HfMo2Ga2 (P4/mbm)

The starting structure is a calculated one from the Alexandria database (agm002978061).

r2SCAN: meta-GGA DFT (our DFT code), gave the structure
HSE06: hybrid DFT (our DFT code), at the r2SCAN geometry
PBEsol: plane-wave DFT (our DFT code), relaxed for itself
PET-MAD-S 1.6: machine-learned potential, relaxed for itself

Computing times, on virtual CPUs of a shared Intel Xeon server
Method | k-points | One run
r2SCAN (our DFT code) | 5×5×10 | 2.1 min on 1 CPU
r2SCAN (VASP) | 5×5×10 | not given
PBEsol (our DFT code) | 5×5×10 | 74 s on 1 CPU
r2SCAN (our DFT code, second run) | 5×5×10 | 59 s on 1 CPU
HSE06 (our DFT code) | 5×5×10 | 66 s on 8 CPUs
PET-MAD-S 1.6 | n/a | under 1 s on 1 CPU
PBEsol+DMFT (w2dynamics) | 10×6×6 | not given
One run is the wall time to compute the 10-atom cell from scratch, at fixed geometry with those k-points, plus any analysis of its bands, orbitals and charges, which differs between methods. DMFT's k-points and times are for primitive cells, which can have fewer atoms, and one run covers its bands and all the iterations of its loop.

HSE06 tends to make a metal's bands too wide and its moments too large, so a GGA is often nearer to measurement. The density of states is a broadened average over interpolated bands, and can be 20% or more from the value at the Fermi level itself.

Formation energy (eV/atom): r2SCAN gives −0.292, PBEsol gives −0.269, PET-MAD-S 1.6 gives −0.283
Volume per atom (Å³): r2SCAN gives 16.17, PBEsol gives 15.88, PET-MAD-S 1.6 gives 16.21
Bulk modulus (GPa): PBEsol gives 189, PET-MAD-S 1.6 gives 165
Density of states at E_F (states/eV per atom): r2SCAN gives 0.34, HSE06 gives 0.20, PBEsol gives 0.39
Shear modulus (GPa): PBEsol gives 109, PET-MAD-S 1.6 gives 107
Debye temperature from elasticity (K): PBEsol gives 421, PET-MAD-S 1.6 gives 418
Highest phonon at Γ (cm⁻¹): PBEsol gives 311, PET-MAD-S 1.6 gives 302

It has no band gap in r2SCAN, and the states at the Fermi level are mainly Mo d. It has none in HSE06 either. Dynamical mean-field theory (PBEsol+DMFT in w2dynamics; U = 3.2 eV and J = 0.53 eV on Mo d) describes the paramagnet at 600 K. Such results depend on U and J. The paramagnet is a Fermi liquid. It has a mass enhancement of 1.1 and no large unscreened d moment.

At 0 K, PBEsol finds no imaginary vibration at the zone centre.

data_HfMo2Ga2
_symmetry_space_group_name_H-M 'P4/mbm'
_symmetry_Int_Tables_number 127
_cell_length_a 6.876
_cell_length_b 6.876
_cell_length_c 3.42
_cell_angle_alpha 90
_cell_angle_beta 90
_cell_angle_gamma 90
loop_
_atom_site_label
_atom_site_fract_x
_atom_site_fract_y
_atom_site_fract_z
Ga1 0.125 0.375 0
Mo1 0.3259 0.1741 0.5
Hf1 0 0 0